Relaxed structures: Y2Sc3In3N8

In Y2Sc3In3N8, one N atom in 16 (next to 2 In, 2 Sc and 2 Y) was replaced by C, O or P. All runs used one cell of 32 atoms, in which the atoms and the lattice relaxed.

Y2Sc3In3N8 (P-4m2), relaxed in r2SCAN (our DFT code):
{"group": "P-4m2", "cell": {"a": 4.676, "c": 9.314}, "sites": [["In", "1a", 0, 0, 0], ["In", "1c", 0.5, 0.5, 0.5], ["In", "1d", 0, 0, 0.5], ["N", "2e", 0, 0, 0.2507], ["N", "2f", 0.5, 0.5, 0.2391], ["N", "2g", 0, 0.5, 0.0084], ["N", "2g", 0, 0.5, 0.4894], ["Sc", "1b", 0.5, 0.5, 0], ["Sc", "2g", 0, 0.5, 0.2448], ["Y", "2g", 0, 0.5, 0.7488]]}

Y2Sc3In3N8 (P-4m2), relaxed in vdW-DF2 (VASP):
{"group": "P-4m2", "cell": {"a": 4.792, "c": 9.566}, "sites": [["In", "1a", 0, 0, 0], ["In", "1c", 0.5, 0.5, 0.5], ["In", "1d", 0, 0, 0.5], ["N", "2e", 0, 0, 0.2503], ["N", "2f", 0.5, 0.5, 0.2358], ["N", "2g", 0, 0.5, 0.0086], ["N", "2g", 0, 0.5, 0.4892], ["Sc", "1b", 0.5, 0.5, 0], ["Sc", "2g", 0, 0.5, 0.2428], ["Y", "2g", 0, 0.5, 0.7496]]}

Y2Sc3In3N8 (P-4m2), relaxed in r2SCAN+D3(BJ) (our DFT code):
{"group": "P-4m2", "cell": {"a": 4.659, "c": 9.281}, "sites": [["In", "1b", 0.5, 0.5, 0], ["In", "1c", 0.5, 0.5, 0.5], ["In", "1d", 0, 0, 0.5], ["N", "2e", 0, 0, 0.2393], ["N", "2f", 0.5, 0.5, 0.2508], ["N", "2g", 0, 0.5, 0.5106], ["N", "2g", 0, 0.5, 0.9917], ["Sc", "1a", 0, 0, 0], ["Sc", "2g", 0, 0.5, 0.7551], ["Y", "2g", 0, 0.5, 0.2513]]}

Y2Sc3In3N8 (P-4m2), relaxed in HSEsol (our DFT code):
{"group": "P-4m2", "cell": {"a": 4.631, "c": 9.217}, "sites": [["In", "1a", 0, 0, 0], ["In", "1c", 0.5, 0.5, 0.5], ["In", "1d", 0, 0, 0.5], ["N", "2e", 0, 0, 0.251], ["N", "2f", 0.5, 0.5, 0.2397], ["N", "2g", 0, 0.5, 0.0082], ["N", "2g", 0, 0.5, 0.4895], ["Sc", "1b", 0.5, 0.5, 0], ["Sc", "2g", 0, 0.5, 0.2454], ["Y", "2g", 0, 0.5, 0.7486]]}

C substituting for N (next to 2 In, 2 Sc and 2 Y) in Y2Sc3In3N8 (P-4m2), 1 in 16, relaxed in r2SCAN (our DFT code):
32
Lattice="-4.7031 4.6929 0 -4.7031 -4.6929 0 0 4.6929 9.2924" pbc="T T T"
Sc -7.055 2.346 0.003
Sc -2.352 2.346 0.003
In -4.703 4.693 0.013
N -7.08 0 0.085
N -2.327 0 0.085
N -7.055 2.346 2.225
N -2.352 2.346 2.225
Y -4.703 -2.347 2.333
Sc -7.052 0 2.278
N -4.703 0 2.279
Sc -2.354 0 2.278
Y -4.703 2.347 2.333
N -4.703 4.693 2.378
N -7.025 0 4.538
N -2.381 0 4.538
In -4.703 0 4.633
In -7.055 2.346 4.651
N -4.703 2.31 4.733
In -2.352 2.346 4.651
In -4.703 4.693 4.669
N -4.703 7.076 4.733
N -4.703 0 6.971
Sc -4.703 2.348 7.013
Y -7.091 4.693 6.957
C -4.703 4.693 6.964
Y -2.315 4.693 6.957
Sc -4.703 7.038 7.013
N -7.055 2.346 7.063
N -2.352 2.346 7.063
N -4.703 2.32 9.227
N -4.703 7.066 9.227
In -4.703 4.693 9.268

C substituting for N (next to 2 In, 2 Sc and 2 Y) in Y2Sc3In3N8 (P-4m2), 1 in 16, relaxed in PBEsol (our DFT code):
32
Lattice="-4.6754 4.666 0 -4.6754 -4.666 0 0 4.666 9.2527" pbc="T T T"
Sc -7.013 2.333 0.002
Sc -2.338 2.333 0.002
In -4.675 4.666 0.014
N -7.037 0 0.081
N -2.314 0 0.081
N -7.013 2.333 2.202
N -2.338 2.333 2.202
Y -4.675 -2.334 2.325
Sc -7.01 0 2.26
N -4.675 0 2.269
Sc -2.341 0 2.26
Y -4.675 2.334 2.325
N -4.675 4.666 2.369
N -6.985 0 4.516
N -2.365 0 4.516
In -4.675 0 4.612
In -7.013 2.333 4.632
In -2.338 2.333 4.632
N -4.675 2.295 4.717
In -4.675 4.666 4.654
N -4.675 7.037 4.717
N -4.675 0 6.942
Y -7.05 4.666 6.925
C -4.675 4.666 6.934
Y -2.301 4.666 6.925
N -7.013 2.333 7.045
Sc -4.675 2.333 6.991
N -2.338 2.333 7.045
Sc -4.675 6.999 6.991
N -4.675 2.308 9.19
In -4.675 4.666 9.224
N -4.675 7.024 9.19

C substituting for N (next to 2 In, 2 Sc and 2 Y) in Y2Sc3In3N8 (P-4m2), 1 in 16, relaxed in vdW-DF2 (VASP):
32
Lattice="-4.8216 4.8119 0 -4.8216 -4.8119 0 0 4.8119 9.533" pbc="T T T"
Sc -7.232 2.406 0.004
Sc -2.411 2.406 0.004
In -4.822 4.812 0.008
N -7.258 0 0.088
N -2.385 0 0.088
Sc -7.229 0 2.319
N -4.822 0 2.334
Sc -2.415 0 2.319
N -7.232 2.406 2.251
N -2.411 2.406 2.251
Y -4.822 -2.407 2.386
Y -4.822 2.407 2.386
N -4.822 4.812 2.436
N -7.201 0 4.652
N -2.443 0 4.652
In -4.822 0 4.757
In -7.232 2.406 4.771
In -2.411 2.406 4.771
In -4.822 4.812 4.787
N -4.822 2.368 4.859
N -4.822 7.256 4.859
Y -7.274 4.812 7.146
C -4.822 4.812 7.146
Y -2.37 4.812 7.146
N -4.822 0 7.156
Sc -4.822 2.415 7.213
Sc -4.822 7.209 7.213
N -7.232 2.406 7.278
N -2.411 2.406 7.278
N -4.822 2.381 9.463
In -4.822 4.812 9.51
N -4.822 7.242 9.463

C substituting for N (next to 2 In, 2 Sc and 2 Y) in Y2Sc3In3N8 (P-4m2), 1 in 16, relaxed in r2SCAN+D3(BJ) (our DFT code):
32
Lattice="-4.6844 4.6749 0 -4.6844 -4.6749 0 0 4.6749 9.2611" pbc="T T T"
Sc -7.027 2.337 0.003
Sc -2.342 2.337 0.003
In -4.684 4.675 0.013
N -7.05 0 0.083
N -2.318 0 0.083
N -7.027 2.337 2.218
N -2.342 2.337 2.218
Y -4.684 -2.338 2.326
Sc -7.024 0 2.271
N -4.684 0 2.273
Sc -2.345 0 2.271
Y -4.684 2.338 2.326
N -4.684 4.675 2.369
N -6.999 0 4.522
N -2.37 0 4.522
In -4.684 0 4.616
In -7.027 2.337 4.635
In -2.342 2.337 4.635
N -4.684 2.302 4.718
In -4.684 4.675 4.654
N -4.684 7.048 4.718
N -4.684 0 6.947
Y -7.062 4.675 6.933
C -4.684 4.675 6.941
Y -2.306 4.675 6.933
N -7.027 2.337 7.038
Sc -4.684 2.338 6.989
N -2.342 2.337 7.038
Sc -4.684 7.012 6.989
N -4.684 2.311 9.196
In -4.684 4.675 9.237
N -4.684 7.038 9.196

C substituting for N (next to 2 In, 2 Sc and 2 Y) in Y2Sc3In3N8 (P-4m2), 1 in 16, relaxed in HSE06 (our DFT code):
32
Lattice="-4.6778 4.6868 0 -4.6778 -4.6868 0 0 4.6868 9.2685" pbc="T T T"
Sc -7.017 2.343 0.005
Sc -2.339 2.343 0.005
In -4.678 4.687 0.023
N -7.038 0 0.082
N -2.318 0 0.082
N -7.017 2.343 2.221
N -2.339 2.343 2.221
Y -4.678 -2.344 2.328
Sc -7.014 0 2.277
N -4.678 0 2.277
Sc -2.342 0 2.277
Y -4.678 2.344 2.328
N -4.678 4.687 2.371
N -6.991 0 4.53
N -2.365 0 4.53
In -4.678 0 4.61
In -7.017 2.343 4.637
In -2.339 2.343 4.637
N -4.678 2.301 4.72
N 0 2.386 4.72
In -4.678 4.687 4.653
Y -7.053 4.687 6.941
C -4.678 4.687 6.945
Y -2.303 4.687 6.941
N -4.678 0 6.951
N -7.017 2.343 7.041
Sc -4.678 2.338 6.993
N -2.339 2.343 7.041
Sc -4.678 7.035 6.993
N -4.678 2.312 9.202
In -4.678 4.687 9.249
N -4.678 7.061 9.202

O substituting for N (next to 2 In, 2 Sc and 2 Y) in Y2Sc3In3N8 (P-4m2), 1 in 16, relaxed in r2SCAN (our DFT code):
32
Lattice="-4.6577 4.6816 0 -4.6577 -4.6816 0 0 4.6816 9.3679" pbc="T T T"
Sc -2.329 -2.341 0
Sc -2.329 2.341 0
In -4.658 4.682 0.014
N -6.97 0 0.059
In -4.658 0 0.093
N -2.346 0 0.059
N -6.987 2.341 2.225
N -2.329 2.341 2.225
Sc -6.989 0 2.289
Sc -2.327 0 2.289
N -4.658 4.682 2.319
Y -4.658 -2.34 2.352
N -4.658 0 2.383
Y -4.658 2.34 2.352
N -7.007 0 4.604
N -2.309 0 4.604
In -4.658 4.682 4.594
In -4.658 0 4.679
In -6.987 2.341 4.685
In -2.329 2.341 4.685
N -4.658 2.375 4.798
N -4.658 6.988 4.798
N -4.658 0 7.017
Y -6.963 4.682 7.024
O -4.658 4.682 7.026
Y -2.353 4.682 7.024
N -6.987 2.341 7.124
Sc -4.658 2.263 7.079
N -2.329 2.341 7.124
Sc -4.658 7.1 7.079
N -4.658 2.362 9.274
N -4.658 7.001 9.274

O substituting for N (next to 2 In, 2 Sc and 2 Y) in Y2Sc3In3N8 (P-4m2), 1 in 16, relaxed in PBEsol (our DFT code):
32
Lattice="-4.6308 4.6557 0 -4.6308 -4.6557 0 0 4.6557 9.3296" pbc="T T T"
Sc -2.315 -2.328 0
Sc -2.315 2.328 0
In -4.631 4.656 0.013
N -6.931 0 0.056
In -4.631 0 0.095
N -2.331 0 0.056
N -6.946 2.328 2.2
N -2.315 2.328 2.2
Y -4.631 -2.327 2.346
Sc -6.949 0 2.27
Sc -2.313 0 2.27
Y -4.631 2.327 2.346
N -4.631 4.656 2.309
N -4.631 0 2.375
N -6.965 0 4.583
N -2.296 0 4.583
In -4.631 4.656 4.573
In -4.631 0 4.662
In -6.946 2.328 4.666
In -2.315 2.328 4.666
N -4.631 2.363 4.781
N -4.631 6.948 4.781
N -4.631 0 6.989
Y -6.92 4.656 6.993
O -4.631 4.656 6.999
Y -2.342 4.656 6.993
Sc -4.631 2.249 7.059
N -6.946 2.328 7.106
N -2.315 2.328 7.106
Sc -4.631 7.062 7.059
N -4.631 2.35 9.238
N -4.631 6.962 9.238

O substituting for N (next to 2 In, 2 Sc and 2 Y) in Y2Sc3In3N8 (P-4m2), 1 in 16, relaxed in vdW-DF2 (VASP):
32
Lattice="-4.7759 4.8022 0 -4.7759 -4.8022 0 0 4.8022 9.6331" pbc="T T T"
In -4.776 4.802 0.017
N -7.146 0 0.066
In -4.776 0 0.087
N -2.406 0 0.066
N -7.164 2.401 2.247
N -2.388 2.401 2.247
Sc -7.167 0 2.326
Sc -2.385 0 2.326
Y -4.776 -2.399 2.412
N -4.776 0 2.445
Y -4.776 2.399 2.412
N -4.776 4.802 2.385
N -7.188 0 4.737
N -2.364 0 4.737
In -4.776 4.802 4.728
In -4.776 0 4.808
In -7.164 2.401 4.825
In -2.388 2.401 4.825
N -4.776 2.435 4.937
N -4.776 7.169 4.937
N -4.776 0 7.22
Y -7.13 4.802 7.227
O -4.776 4.802 7.229
Y -2.422 4.802 7.227
Sc -4.776 2.299 7.306
Sc -4.776 7.305 7.306
N -7.164 2.401 7.363
N -2.388 2.401 7.363
N -4.776 2.42 9.531
N -4.776 7.185 9.531
Sc -7.164 2.401 9.629
Sc -2.388 2.401 9.629

O substituting for N (next to 2 In, 2 Sc and 2 Y) in Y2Sc3In3N8 (P-4m2), 1 in 16, relaxed in r2SCAN+D3(BJ) (our DFT code):
32
Lattice="-4.6411 4.6609 0 -4.6411 -4.6609 0 0 4.6609 9.3314" pbc="T T T"
In -4.641 4.661 0.012
N -6.945 0 0.058
In -4.641 0 0.092
N -2.337 0 0.058
N -6.962 2.33 2.224
N -2.321 2.33 2.224
Y -4.641 -2.33 2.34
Sc -6.964 0 2.282
Sc -2.319 0 2.282
Y -4.641 2.33 2.34
N -4.641 4.661 2.309
N -4.641 0 2.373
N -6.981 0 4.587
N -2.302 0 4.587
In -4.641 4.661 4.575
In -4.641 0 4.66
In -6.962 2.33 4.663
In -2.321 2.33 4.663
N -4.641 2.365 4.78
N -4.641 6.956 4.78
N -4.641 0 6.99
Y -6.939 4.661 6.994
O -4.641 4.661 7
Y -2.343 4.661 6.994
N -6.962 2.33 7.096
Sc -4.641 2.257 7.051
N -2.321 2.33 7.096
Sc -4.641 7.065 7.051
N -4.641 2.352 9.241
N -4.641 6.97 9.241
Sc -2.321 2.33 9.33
Sc -2.321 6.991 9.33

P substituting for N (next to 2 In, 2 Sc and 2 Y) in Y2Sc3In3N8 (P-4m2), 1 in 16, relaxed in r2SCAN (our DFT code):
32
Lattice="-4.7868 4.7313 0 -4.7868 -4.7313 0 0 4.7313 9.3649" pbc="T T T"
Sc -7.18 2.366 0.003
Sc -2.393 2.366 0.003
N -7.21 0 0.101
In -4.787 0 0.118
N -2.364 0 0.101
In -4.787 4.731 0.069
N -7.18 2.366 2.244
N -2.393 2.366 2.244
Y -4.787 -2.362 2.35
Sc -7.175 0 2.289
N -4.787 0 2.305
Sc -2.398 0 2.289
Y -4.787 2.362 2.35
N -4.787 4.731 2.365
In -4.787 4.731 4.539
N -7.137 0 4.558
In -4.787 0 4.603
N -2.436 0 4.558
In -7.18 2.366 4.695
In -2.393 2.366 4.695
N -4.787 -2.293 4.755
N -4.787 2.293 4.755
N -4.787 0 7.035
Y -7.324 4.731 7.009
P -4.787 4.731 6.996
Y -2.249 4.731 7.009
Sc -4.787 2.239 7.091
N -7.18 2.366 7.135
N -2.393 2.366 7.135
Sc -4.787 7.223 7.091
N -4.787 2.316 9.309
N -4.787 7.147 9.309

P substituting for N (next to 2 In, 2 Sc and 2 Y) in Y2Sc3In3N8 (P-4m2), 1 in 16, relaxed in PBEsol (our DFT code):
32
Lattice="-4.7537 4.7035 0 -4.7537 -4.7035 0 0 4.7035 9.3396" pbc="T T T"
Sc -7.131 2.352 0.004
Sc -2.377 2.352 0.004
N -7.159 0 0.095
In -4.754 0 0.118
N -2.349 0 0.095
In -4.754 4.703 0.069
N -7.131 2.352 2.224
N -2.377 2.352 2.224
Y -4.754 -2.348 2.347
Sc -7.125 0 2.273
N -4.754 0 2.302
Sc -2.382 0 2.273
Y -4.754 2.348 2.347
N -4.754 4.703 2.35
N -7.089 0 4.546
N -2.419 0 4.546
In -4.754 4.703 4.519
In -4.754 0 4.589
N -4.754 -2.285 4.746
N -4.754 2.285 4.746
In -7.131 2.352 4.685
In -2.377 2.352 4.685
N -4.754 0 7.015
Y -7.276 4.703 6.987
P -4.754 4.703 6.972
Y -2.232 4.703 6.987
Sc -4.754 2.227 7.087
N -7.131 2.352 7.132
N -2.377 2.352 7.132
Sc -4.754 7.18 7.087
N -4.754 2.309 9.284
N -4.754 7.098 9.284

P substituting for N (next to 2 In, 2 Sc and 2 Y) in Y2Sc3In3N8 (P-4m2), 1 in 16, relaxed in vdW-DF2 (VASP):
32
Lattice="-4.9094 4.8464 0 -4.9094 -4.8464 0 0 4.8464 9.623" pbc="T T T"
Sc -7.364 2.423 0.009
Sc -2.455 2.423 0.009
N -7.396 0 0.106
In -4.909 0 0.113
N -2.423 0 0.106
In -4.909 4.846 0.074
Sc -7.356 0 2.328
Sc -2.463 0 2.328
N -7.364 2.423 2.268
N -2.455 2.423 2.268
Y -4.909 -2.418 2.408
N -4.909 0 2.353
Y -4.909 2.418 2.408
N -4.909 4.846 2.427
N -7.316 0 4.679
In -4.909 0 4.726
N -2.503 0 4.679
In -4.909 4.846 4.655
In -7.364 2.423 4.825
In -2.455 2.423 4.825
N -4.909 -2.342 4.88
N -4.909 2.342 4.88
N -4.909 0 7.238
Y -7.516 4.846 7.215
P -4.909 4.846 7.175
Y -2.303 4.846 7.215
Sc -4.909 2.295 7.324
Sc -4.909 7.397 7.324
N -7.364 2.423 7.377
N -2.455 2.423 7.377
N -4.909 2.374 9.562
N -4.909 7.318 9.562

P substituting for N (next to 2 In, 2 Sc and 2 Y) in Y2Sc3In3N8 (P-4m2), 1 in 16, relaxed in r2SCAN+D3(BJ) (our DFT code):
32
Lattice="-4.7659 4.7129 0 -4.7659 -4.7129 0 0 4.7129 9.3333" pbc="T T T"
Sc -7.149 2.356 0.003
Sc -2.383 2.356 0.003
N -7.178 0 0.099
In -4.766 0 0.117
N -2.354 0 0.099
In -4.766 4.713 0.068
N -7.149 2.356 2.238
N -2.383 2.356 2.238
Y -4.766 -2.353 2.343
Sc -7.144 0 2.282
N -4.766 0 2.3
Sc -2.388 0 2.282
Y -4.766 2.353 2.343
N -4.766 4.713 2.356
N -7.108 0 4.543
N -2.424 0 4.543
In -4.766 4.713 4.525
In -4.766 0 4.589
N -4.766 -2.287 4.74
N -4.766 2.287 4.74
In -7.149 2.356 4.68
In -2.383 2.356 4.68
N -4.766 0 7.009
Y -7.292 4.713 6.985
P -4.766 4.713 6.973
Y -2.24 4.713 6.985
Sc -4.766 2.232 7.066
N -7.149 2.356 7.11
N -2.383 2.356 7.11
Sc -4.766 7.194 7.066
N -4.766 2.309 9.278
N -4.766 7.117 9.278

P substituting for N (next to 2 In, 2 Sc and 2 Y) in Y2Sc3In3N8 (P-4m2), 1 in 16, relaxed in HSEsol (our DFT code):
32
Lattice="-4.7368 4.683 0 -4.7368 -4.683 0 0 4.683 9.2712" pbc="T T T"
Sc -7.105 2.342 0.002
Sc -2.368 2.342 0.002
N -7.135 0 0.098
In -4.737 0 0.12
N -2.339 0 0.098
In -4.737 4.683 0.069
N -7.105 2.342 2.224
N -2.368 2.342 2.224
Y -4.737 -2.338 2.328
Sc -7.1 0 2.271
N -4.737 0 2.285
Sc -2.373 0 2.271
Y -4.737 2.338 2.328
N -4.737 4.683 2.343
N -7.06 0 4.515
N -2.413 0 4.515
In -4.737 4.683 4.494
In -4.737 0 4.557
N -4.737 -2.273 4.705
In -7.105 2.342 4.65
N -4.737 2.273 4.705
In -2.368 2.342 4.65
Y -7.247 4.683 6.938
P -4.737 4.683 6.928
Y -2.226 4.683 6.938
N -4.737 0 6.964
Sc -4.737 2.215 7.014
Sc -4.737 7.151 7.014
N -7.105 2.342 7.056
N -2.368 2.342 7.056
N -4.737 2.294 9.216
N -4.737 7.072 9.216

P substituting for N (next to 2 In, 2 Sc and 2 Y) in Y2Sc3In3N8 (P-4m2), 1 in 16, relaxed in HSE06 (our DFT code):
32
Lattice="-4.7738 4.7175 0 -4.7738 -4.7175 0 0 4.7175 9.3297" pbc="T T T"
Sc -7.161 2.359 0.003
Sc -2.387 2.359 0.003
N -7.191 0 0.1
In -4.774 0 0.121
N -2.356 0 0.1
In -4.774 4.717 0.071
N -7.161 2.359 2.239
N -2.387 2.359 2.239
Y -4.774 -2.356 2.341
Sc -7.156 0 2.286
N -4.774 0 2.298
Sc -2.392 0 2.286
Y -4.774 2.356 2.341
N -4.774 4.717 2.361
N -7.115 0 4.543
N -2.433 0 4.543
In -4.774 4.717 4.523
In -4.774 0 4.585
N -4.774 -2.289 4.735
N -4.774 2.289 4.735
In -7.161 2.359 4.678
In -2.387 2.359 4.678
N -4.774 0 7.008
Y -7.304 4.717 6.984
P -4.774 4.717 6.972
Y -2.244 4.717 6.984
Sc -4.774 2.232 7.056
N -7.161 2.359 7.1
N -2.387 2.359 7.1
Sc -4.774 7.203 7.056
N -4.774 2.31 9.274
N -4.774 7.125 9.274
